Relaxed structures: Hg2Zn2S3Te

In Hg2Zn2S3Te, one Te atom in 4 (next to 3 Hg and 1 Zn) was replaced by Br or Sb. All runs used one cell of 32 atoms, in which the atoms and the lattice relaxed.

Hg2Zn2S3Te (Pm), relaxed in r2SCAN+D4:
{"group": "Pm", "cell": {"a": 7.084, "b": 4.076, "c": 13.573, "beta": 90.1}, "sites": [["Hg", "1a", 0.976, 0, 0.4849], ["Hg", "1b", 0.5031, 0.5, 0.9971], ["Hg", "1b", 0.5043, 0.5, 0.4871], ["Hg", "1b", 0.8233, 0.5, 0.2438], ["S", "1a", 0.0159, 0, 0.3021], ["S", "1a", 0.3227, 0, 0.0717], ["S", "1a", 0.6583, 0, 0.5711], ["S", "1b", 0.4798, 0.5, 0.2995], ["S", "1b", 0.5145, 0.5, 0.8061], ["S", "1b", 0.851, 0.5, 0.0576], ["Te", "1a", 0.9993, 0, 0.8252], ["Te", "1b", 0.1631, 0.5, 0.5781], ["Zn", "1a", 0.0064, 0, 0.0174], ["Zn", "1a", 0.3313, 0, 0.2456], ["Zn", "1a", 0.6548, 0, 0.7442], ["Zn", "1b", 0.1962, 0.5, 0.7688]]}

Hg2Zn2S3Te (Pm), relaxed in HISS:
{"group": "Pm", "cell": {"a": 7.075, "b": 4.104, "c": 13.505, "beta": 90.01}, "sites": [["Hg", "1a", 0.5032, 0, 0.9978], ["Hg", "1a", 0.5064, 0, 0.4887], ["Hg", "1a", 0.8275, 0, 0.2451], ["Hg", "1b", 0.9804, 0.5, 0.4872], ["S", "1a", 0.4836, 0, 0.3002], ["S", "1a", 0.5109, 0, 0.8071], ["S", "1a", 0.8487, 0, 0.0586], ["S", "1b", 0.0138, 0.5, 0.3025], ["S", "1b", 0.3251, 0.5, 0.0702], ["S", "1b", 0.6586, 0.5, 0.5686], ["Te", "1a", 0.1635, 0, 0.5756], ["Te", "1b", 0.9968, 0.5, 0.8242], ["Zn", "1a", 0.192, 0, 0.7675], ["Zn", "1b", 0.0053, 0.5, 0.017], ["Zn", "1b", 0.3324, 0.5, 0.2461], ["Zn", "1b", 0.6518, 0.5, 0.7436]]}

Br substituting for Te (next to 3 Hg and 1 Zn) in Hg2Zn2S3Te (Pm), 1 in 4, relaxed in r2SCAN:
32
Lattice="0 8.1266 0 -7.1273 4.0633 0.0085 -0.0163 4.0633 13.7065" pbc="T T T"
Hg -3.528 6.095 0.03
Te -7.124 8.138 2.436
Te -7.124 12.178 2.436
S -3.659 10.158 2.627
S -3.643 6.095 2.689
Zn -1.408 2.032 3.144
Zn -1.402 6.095 3.22
Zn -4.65 4.058 3.461
Zn -4.65 8.132 3.461
Br -1.244 6.095 5.742
S -4.678 8.174 5.836
Te -1.29 10.158 5.773
S -4.678 12.142 5.836
Hg -3.838 6.095 7.081
Hg -6.883 7.977 7.051
Hg -6.883 12.34 7.051
Hg -3.654 10.158 7.203
S -0.138 4.095 9.504
S -0.138 8.095 9.504
S -3.417 6.095 9.585
S -3.447 10.158 9.687
Zn -2.35 8.118 10.35
Zn -2.35 12.199 10.35
Hg -5.909 14.221 10.361
Hg -5.923 10.158 10.454
S -2.264 8.121 12.709
S -2.264 12.195 12.709
S -6.066 14.221 12.9
S -6.055 10.158 12.979
Zn -0.046 4.052 13.489
Zn -0.046 8.138 13.489
Hg -3.583 6.095 13.704

Br substituting for Te (next to 3 Hg and 1 Zn) in Hg2Zn2S3Te (Pm), 1 in 4, relaxed in PBEsol:
32
Lattice="0 8.0771 0 -7.0746 4.0386 0.0031 -0.0061 4.0386 13.5536" pbc="T T T"
Hg -3.512 6.058 0.018
Te -7.059 8.092 2.409
Te -7.059 12.101 2.409
S -3.638 10.096 2.585
S -3.614 6.058 2.651
Zn -1.398 2.019 3.082
Zn -1.389 6.058 3.193
Zn -4.604 4.035 3.426
Zn -4.604 8.081 3.426
Br -1.228 6.058 5.704
Te -1.276 10.096 5.693
S -4.629 8.129 5.79
S -4.629 12.064 5.79
Hg -3.799 6.058 6.993
Hg -6.837 7.934 6.957
Hg -6.837 12.259 6.957
Hg -3.611 10.096 7.125
S -0.126 4.071 9.399
S -0.126 8.045 9.399
S -3.388 6.058 9.472
S -3.418 10.096 9.584
Zn -2.33 8.067 10.231
Zn -2.33 12.125 10.231
Hg -5.863 14.135 10.221
Hg -5.877 10.096 10.324
S -2.247 8.072 12.582
S -2.247 12.121 12.582
S -6.009 14.135 12.746
S -6.001 10.096 12.836
Zn -0.033 4.024 13.333
Zn -0.033 8.091 13.333
Hg -3.554 6.058 13.535

Br substituting for Te (next to 3 Hg and 1 Zn) in Hg2Zn2S3Te (Pm), 1 in 4, relaxed in r2SCAN+D4:
32
Lattice="0 8.089 0 -7.0985 4.0445 0.0101 -0.0195 4.0445 13.6541" pbc="T T T"
Hg -3.514 6.067 0.037
Te -7.096 8.101 2.427
Te -7.096 12.121 2.427
S -3.65 10.111 2.613
S -3.633 6.067 2.681
Zn -1.408 2.022 3.128
Zn -1.399 6.067 3.211
Zn -4.636 4.038 3.446
Zn -4.636 8.096 3.446
Br -1.243 6.067 5.724
Te -1.278 10.111 5.747
S -4.655 8.142 5.811
S -4.655 12.08 5.811
Hg -6.85 7.948 7.027
Hg -6.85 12.274 7.027
Hg -3.827 6.067 7.054
Hg -3.628 10.111 7.181
S -0.143 4.078 9.469
S -3.403 6.067 9.549
S -0.143 8.055 9.469
S -3.435 10.111 9.656
Zn -2.345 8.079 10.313
Zn -2.345 12.143 10.313
Hg -5.885 14.156 10.315
Hg -5.899 10.111 10.419
S -2.26 8.084 12.663
S -2.26 12.139 12.663
S -6.046 14.156 12.85
S -6.034 10.111 12.936
Zn -0.049 4.032 13.435
Zn -0.049 8.101 13.435
Hg -3.576 14.156 13.651

Br substituting for Te (next to 3 Hg and 1 Zn) in Hg2Zn2S3Te (Pm), 1 in 4, relaxed in HSE06:
32
Lattice="0 8.191 0 -7.1634 4.0955 -0.0014 0.0025 4.0955 13.6712" pbc="T T T"
Te -7.146 8.202 2.436
Te -7.146 12.275 2.436
S -3.672 10.239 2.609
S -3.656 6.143 2.667
Zn -1.408 2.048 3.124
Zn -1.404 6.143 3.195
Zn -4.657 4.09 3.462
Zn -4.657 8.196 3.462
Br -1.239 6.143 5.752
Te -1.281 10.239 5.772
S -4.701 8.233 5.868
S -4.701 12.245 5.868
Hg -3.834 6.143 7.049
Hg -6.938 8.048 7.014
Hg -6.938 12.429 7.014
Hg -3.656 10.239 7.159
S -0.107 4.125 9.48
S -3.432 6.143 9.543
S -0.107 8.161 9.48
S -3.459 10.239 9.642
Zn -2.349 8.181 10.317
Zn -2.349 12.296 10.317
Hg -5.934 14.334 10.311
Hg -5.941 10.239 10.385
S -2.271 8.186 12.699
S -2.271 12.291 12.699
S -6.06 10.239 12.918
S -6.065 14.334 12.855
Zn -0.02 4.085 13.451
Zn -0.02 8.202 13.451
Hg -3.586 6.143 13.636
Hg -3.56 10.239 13.658

Sb substituting for Te (next to 3 Hg and 1 Zn) in Hg2Zn2S3Te (Pm), 1 in 4, spin-polarized, relaxed in r2SCAN:
32
Lattice="0 8.0849 0 -7.1237 4.0424 -0.0062 0.0116 4.0424 13.7032" pbc="T T T"
Hg -3.601 6.064 0.039
Hg -3.573 10.106 0.066
Te -7.117 8.067 2.368
Te -7.117 12.146 2.368
S -3.687 6.064 2.634
S -3.655 10.106 2.682
Zn -1.415 6.064 3.068
Zn -1.404 2.021 3.239
Zn -4.685 4.04 3.532
Zn -4.685 8.087 3.532
Sb -1.248 6.064 5.644
Te -1.048 10.106 5.837
S -4.783 8.05 5.887
S -4.783 12.162 5.887
Hg -3.599 10.106 6.784
Hg -3.512 6.064 7.055
Hg -7.078 8.31 7.141
Hg -7.078 11.902 7.141
S -3.344 10.106 9.496
S -0.07 4.053 9.623
S -3.39 6.064 9.626
S -0.07 8.074 9.623
Zn -2.331 8.101 10.349
Zn -2.331 12.111 10.349
Hg -5.702 10.106 10.357
Hg -5.811 14.148 10.371
S -2.275 8.09 12.724
S -2.275 12.122 12.724
S -6.035 10.106 12.879
S -6.023 14.148 12.919
Zn -0.029 4.046 13.455
Zn -0.029 8.082 13.455

Sb substituting for Te (next to 3 Hg and 1 Zn) in Hg2Zn2S3Te (Pm), 1 in 4, spin-polarized, relaxed in PBEsol:
32
Lattice="0 8.0157 0 -7.0704 4.0078 -0.011 0.0208 4.0078 13.5893" pbc="T T T"
Hg -3.566 6.012 0.02
Hg -3.541 10.02 0.049
Te -7.05 7.996 2.356
Te -7.05 12.043 2.356
S -3.668 6.012 2.595
S -3.631 10.02 2.641
Zn -1.412 6.012 3.026
Zn -1.402 2.004 3.211
Zn -4.633 4.003 3.503
Zn -4.633 8.021 3.503
Sb -1.281 6.012 5.585
Te -1.023 10.02 5.782
S -4.694 7.996 5.853
S -4.694 12.043 5.853
Hg -3.522 10.02 6.833
Hg -3.507 6.012 7.047
Hg -6.965 8.25 7.02
Hg -6.965 11.789 7.02
S -3.347 10.02 9.442
S -0.082 4.019 9.498
S -0.082 8.004 9.498
S -3.395 6.012 9.564
Zn -2.317 8.026 10.257
Hg -5.726 10.02 10.264
Zn -2.317 12.013 10.257
Hg -5.823 14.027 10.285
S -2.244 8.02 12.619
S -2.244 12.02 12.619
S -5.971 10.02 12.771
S -5.962 14.027 12.811
Zn -0.013 4.012 13.351
Zn -0.013 8.011 13.351

Sb substituting for Te (next to 3 Hg and 1 Zn) in Hg2Zn2S3Te (Pm), 1 in 4, spin-polarized, relaxed in r2SCAN+D4:
32
Lattice="0 8.0444 0 -7.0935 4.0222 -0.0051 0.0094 4.0222 13.6537" pbc="T T T"
Hg -3.589 6.033 0.043
Hg -3.558 10.055 0.075
Te -7.085 8.024 2.356
Te -7.085 12.087 2.356
S -3.679 6.033 2.625
S -3.643 10.055 2.676
Zn -1.412 6.033 3.043
Zn -1.4 2.011 3.233
Zn -4.669 4.019 3.522
Zn -4.669 8.047 3.522
Sb -1.257 6.033 5.611
Te -1.028 10.055 5.818
S -4.766 8.011 5.868
S -4.766 12.1 5.868
Hg -3.572 10.055 6.761
Hg -3.506 6.033 7.036
Hg -7.05 8.285 7.122
Hg -7.05 11.826 7.122
S -3.324 10.055 9.456
S -0.071 4.035 9.591
S -3.374 6.033 9.591
S -0.071 8.032 9.591
Zn -2.323 8.061 10.314
Hg -5.67 10.055 10.319
Zn -2.323 12.05 10.314
Hg -5.785 14.078 10.332
S -2.271 8.049 12.679
S -2.271 12.062 12.679
S -6.011 10.055 12.831
S -5.998 14.078 12.873
Zn -0.031 4.025 13.402
Zn -0.031 8.042 13.402
